Computed properties of NbCr2Se5S (Cm)

NbCr2Se5S was modelled from NbCr2Se6 (C2/m) by replacing 16.7% of the Se by S in an ordered pattern.

How was it computed?
Structure relaxed by r2SCAN+rVV10 in the program VASP. Relaxed separately: rev-vdW-DF2 (VASP).

Computing times, on virtual CPUs of a shared AMD EPYC server
Method | k-points | One run
r2SCAN+rVV10 (VASP) | 9×4×9 | not given
rev-vdW-DF2 (VASP) | 9×4×9 | not given
HSE06 (VASP) | 5×2×5 | not given
PBEsol+DMFT (w2dynamics) | 10×10×4 | 18 min on 16 CPUs
One run is the wall time to compute the 9-atom cell from scratch, at fixed geometry with those k-points, plus any analysis of its bands, orbitals and charges, which differs between methods. DMFT's k-points and times are for primitive cells, which can have fewer atoms, and one run covers its bands and all the iterations of its loop.

r2SCAN+rVV10 tends to overstate a metal's moments. The formation energy's elemental references include the S8 molecule. The density of states is a broadened average over interpolated bands, and can be 20% or more from the value at the Fermi level itself. The spins were started parallel, and another order may lie lower.

What does the calculation predict?
Method | Formation energy (eV/atom) | Spin moment per atom (μB) | Volume per atom (Å³) | Density of states within 0.4 eV of E_F (states/eV per atom)
r2SCAN+rVV10 | −0.818 | 0.58 | 20.79 | 0.36
rev-vdW-DF2 | −0.637 | 0.54 | 20.06 | 0.50

It has no band gap in r2SCAN+rVV10, and the states at the Fermi level are mainly Se p and Cr d. Dynamical mean-field theory (PBEsol+DMFT in w2dynamics; U = 4.5 eV and J = 0.7 eV on Cr d; U = 3 eV and J = 0.48 eV on Nb d; a static U of 3 eV on S p and 3 eV on Se p) describes the paramagnet at 600 K. Such results depend on U and J, and some true Mott insulators stay metals. The paramagnet is a bad metal, in which d electrons of Cr scatter too strongly to form quasiparticles, so it has no mass enhancement. It has unscreened d moments of up to 2.9 μB.

What is known of its stability?
Its r2SCAN+rVV10 energy of mixing from NbCr2Se6 and NbCr2S6 in the C2/m structure is −4 meV/atom.

Where are the atoms?
The crystal is monoclinic (Cm). Its primitive cell in POSCAR format:
NbCr2Se5S
1.0
0 3.5146 0
-2.4263 0 8.0181
6.6262 -1.7573 0.0408
Cr S Se Nb
2 1 5 1
Direct
0.3373 0.6734 0.6747
0.6622 0.3212 0.3245
0.1915 0.1427 0.3831
0.8038 0.8644 0.6075
0.1448 0.5226 0.2895
0.8539 0.4709 0.7078
0.4651 0.2051 0.9302
0.5338 0.7937 0.0677
0.0075 0.006 0.015